Computed properties of TiTaCr2C4 (R-3m)

This crystal was derived from ZrTaCr2C4 (R-3m; itself made from TaC by substitution) by replacing Zr by Ti.

How was it computed?
The geometry is from PBEsol (VASP, 520 eV cutoff) under symmetry constraints. Single-point runs followed with HLE17 (VASP). Values from the machine-learned potential PET-OMat-S and r2SCAN (VASP) follow a separate relaxation.

Computing times, on virtual CPUs of a shared Intel Xeon server
Method | k-points | One run
PBEsol (VASP) | 14×14×14 | not given
HLE17 (VASP) | 14×14×14 | not given
r2SCAN (VASP) | 14×14×14 | not given
PET-OMat-S | n/a | under 1 s on 1 CPU
PBEsol+DMFT (w2dynamics) | 14×14×14 | 17 min on 8 CPUs
One run is the wall time to compute the 8-atom cell from scratch, at fixed geometry with those k-points, plus any analysis of its bands, orbitals and charges, which differs between methods. DMFT's k-points and times are for primitive cells, which can have fewer atoms, and one run covers its bands and all the iterations of its loop.

The properties listed below are for a state with no moment on Cr. The formation energy's elemental references include diamond-cubic C. HLE17 is the meta-GGA TPSS with its exchange raised by a quarter and its correlation halved, for band gaps. The density of states is a broadened average over interpolated bands, and can be 20% or more from the value at the Fermi level itself. A review of the runs doubts the density of states, formation energy and volume per atom from r2SCAN (VASP) and HLE17 (VASP), as a missing or small moment may come from starting with too little spin, or none. A review of the runs doubts the formation energy from r2SCAN (VASP), as the run may have ended in a false, metastable or unconverged electronic or spin state.

What does the calculation predict?
Formation energy (eV/atom): PBEsol gives −0.318, PET-OMat-S gives −0.277, r2SCAN gives −0.271
Volume per atom (Å³): PBEsol gives 9.30, PET-OMat-S gives 9.74, r2SCAN gives 9.52
Bulk modulus (GPa): PET-OMat-S gives 244
Density of states at E_F (states/eV per atom): PBEsol gives 0.70, HLE17 gives 0.91, r2SCAN gives 0.70

It has no band gap in PBEsol, and the states at the Fermi level are mainly Cr d. Dynamical mean-field theory (PBEsol+DMFT in w2dynamics; U = 4.5 eV and J = 0.7 eV on Cr d; U = 3.7 eV and J = 0.57 eV on Ti d) describes the paramagnet at 600 K. Such results depend on U and J. The paramagnet is a metal whose quasiparticles are damped, so its mass enhancement is rough. It has a mass enhancement of 1.7 and unscreened d moments of up to 0.7 μB.

What is known of its stability?
At 0 K, PET-OMat-S finds it unstable, with imaginary vibration in a supercell of 32 atoms (down to 69i cm⁻¹).

Where are the atoms?
The crystal is trigonal (R-3m). Its primitive cell in POSCAR format:
TiTaCr2C4
1.0
-2.9945 0 0
1.4972 -2.5933 0
1.4972 0.8644 9.5839
C Cr Ti Ta
4 2 1 1
Direct
0.2469 0.6235 0.8704
0.7531 0.3765 0.1296
0.242 0.121 0.363
0.758 0.879 0.637
0.5012 0.2506 0.7518
0.4988 0.7494 0.2482
0 0 0
0 0.5 0.5